Relaxed structures: Sc3InN

In Sc3InN, every In atom was replaced by Al, Ga or Tl. Each began in the structure of Sc3InN, and the atoms and the lattice relaxed within its symmetry.

Sc3AlN (Pm-3m), held on the lattice of Sc3InN, relaxed in PBEsol (VASP):
{"group": "Pm-3m", "cell": {"a": 4.42}, "sites": [["Al", "1a", 0, 0, 0], ["N", "1b", 0.5, 0.5, 0.5], ["Sc", "3c", 0, 0.5, 0.5]]}
